Relaxed structures: Sr3GeN3

In Sr3GeN3, a fraction x of the Ge atoms was replaced by Si. Every composition used one cell of 14 atoms with 2 of these sites, and the atoms and the lattice relaxed.

Sr3GeN3 (R-3), relaxed in PBEsol (GPAW):
{"group": "R-3", "cell": {"a": 9.636, "c": 9.744}, "sites": [["Ge", "6c", 0, 0, 0.3701], ["N", "18f", 0.0411, 0.2071, 0.6926], ["Sr", "18f", 0.0504, 0.2789, 0.1716]]}

Sr6SiGeN6 (R3), relaxed in PBEsol (GPAW):
{"group": "R3", "cell": {"a": 9.571, "c": 9.673}, "sites": [["Ge", "3a", 0, 0, 0.6226], ["N", "9b", 0.0425, 0.2082, 0.6938], ["N", "9b", 0.176, 0.7045, 0.9791], ["Si", "3a", 0, 0, 0.3603], ["Sr", "9b", 0.0512, 0.4373, 0.8365], ["Sr", "9b", 0.1059, 0.7174, 0.4963]]}

Sr3SiN3 (R-3), relaxed in PBEsol (GPAW):
{"group": "R-3", "cell": {"a": 9.509, "c": 9.587}, "sites": [["N", "18f", 0.0388, 0.1962, 0.6882], ["Si", "6c", 0, 0, 0.3668], ["Sr", "18f", 0.0523, 0.2808, 0.1676]]}
